Relaxed structures: WMoSe2Te2

In WMoSe2Te2, every Mo atom was replaced by Ti or Hf. Each began in the structure of WMoSe2Te2, and the atoms and the lattice relaxed within its symmetry.

WTiSe2Te2 (P-6m2), relaxed in PBE+D3(BJ) (GPAW):
{"group": "P-6m2", "cell": {"a": 3.4, "c": 13.353}, "sites": [["Se", "2h", "1/3", "2/3", 0.123], ["Te", "2g", 0, 0, 0.3574], ["Ti", "1d", "1/3", "2/3", 0.5], ["W", "1a", 0, 0, 0]]}

WHfSe2Te2 (P-6m2), relaxed in r2SCAN+D3(BJ) (VASP):
{"group": "P-6m2", "cell": {"a": 3.541, "c": 13.71}, "sites": [["Hf", "1d", "1/3", "2/3", 0.5], ["Se", "2h", "1/3", "2/3", 0.1158], ["Te", "2g", 0, 0, 0.3574], ["W", "1a", 0, 0, 0]]}

WHfSe2Te2 (P-6m2), relaxed in PBE+D3(BJ) (GPAW):
{"group": "P-6m2", "cell": {"a": 3.361, "c": 14.013}, "sites": [["Hf", "1d", "1/3", "2/3", 0.5], ["Se", "2h", "1/3", "2/3", 0.1182], ["Te", "2g", 0, 0, 0.3449], ["W", "1a", 0, 0, 0]]}

WHfSe2Te2 (P-6m2), held on the lattice of WMoSe2Te2, relaxed in r2SCAN+D3(BJ) (VASP):
{"group": "P-6m2", "cell": {"a": 3.408, "c": 13.627}, "sites": [["Hf", "1d", "1/3", "2/3", 0.5], ["Se", "2h", "1/3", "2/3", 0.1191], ["Te", "2g", 0, 0, 0.3495], ["W", "1a", 0, 0, 0]]}

WHfSe2Te2 (P-6m2), held on the lattice of WMoSe2Te2, relaxed in PBE+D3(BJ) (GPAW):
{"group": "P-6m2", "cell": {"a": 3.376, "c": 13.26}, "sites": [["Hf", "1d", "1/3", "2/3", 0.5], ["Se", "2h", "1/3", "2/3", 0.1236], ["Te", "2g", 0, 0, 0.3412], ["W", "1a", 0, 0, 0]]}
